Relaxed structures: OsAl2

One point defect at a time was put into strained OsAl2: Al vacancy; Os vacancy; O interstitial. The perfect cell has 27 atoms. Its lattice was held, and the atoms relaxed.

A neutral Al vacancy in OsAl2 (I4/mmm), under -1.6% of biaxial strain in the (001) plane, 27-atom cell, relaxed in PBE:
{"group": "I4mm", "cell": {"a": 9.399, "c": 8.44}, "sites": [["Al", "2a", 0, 0, 0.3097], ["Al", "8c", 0.1587, 0.1587, 0.8296], ["Al", "8c", 0.1704, 0.1704, 0.5013], ["Al", "8d", 0, 0.3285, 0.0124], ["Al", "8d", 0, 0.3368, 0.3278], ["Os", "2a", 0, 0, 0.6461], ["Os", "8c", 0.1704, 0.1704, 0.1737], ["Os", "8d", 0, 0.3317, 0.6648]]}

A neutral Os vacancy in OsAl2 (I4/mmm), under -1.6% of biaxial strain in the (001) plane, 27-atom cell, relaxed in PBE:
{"group": "I4/mmm", "cell": {"a": 9.399, "c": 8.44}, "sites": [["Al", "4e", 0, 0, 0.3486], ["Al", "16m", 0.1616, 0.1616, 0.156], ["Al", "16n", 0, 0.3322, 0.3377], ["Os", "8h", 0.1675, 0.1675, 0.5], ["Os", "8i", 0, 0.3342, 0]]}

A neutral O interstitial in OsAl2 (I4/mmm), under -1.6% of biaxial strain in the (001) plane, 27-atom cell, relaxed in PBE:
28
Lattice="-4.6993 -4.6993 4.2202 4.6993 -4.6993 -4.2202 4.6993 4.6993 4.2202" pbc="T T T"
Al 3.115 -3.162 -2.774
Al 1.504 -7.885 -1.339
Al 7.814 -1.58 -1.306
Os 3.115 -3.147 -0.381
Os 6.223 -3.172 -0.01
Os 3.115 -0.06 -0.004
Os 0.016 -6.268 0.061
Os 0.01 -0.064 0.084
Os 6.22 -0.064 0.084
Al 1.571 -1.632 1.327
Al 4.659 -1.632 1.327
Al 1.619 -4.695 1.35
Al 4.61 -4.695 1.35
O 3.115 -3.458 1.623
Al 0.039 -6.238 2.796
Al 0.034 -0.076 2.806
Al 6.195 -0.076 2.806
Al 0.026 -3.186 2.882
Al 3.115 -0.077 2.876
Al 3.115 -3.127 3.278
Os -1.585 -1.593 4.171
Os 4.706 1.527 4.211
Os 1.514 -1.569 4.281
Al -3.102 -3.161 5.586
Al -0.067 -3.161 5.586
Al 3.115 0.009 5.582
Al 3.115 3.051 5.605
Al 1.491 -1.539 7.017
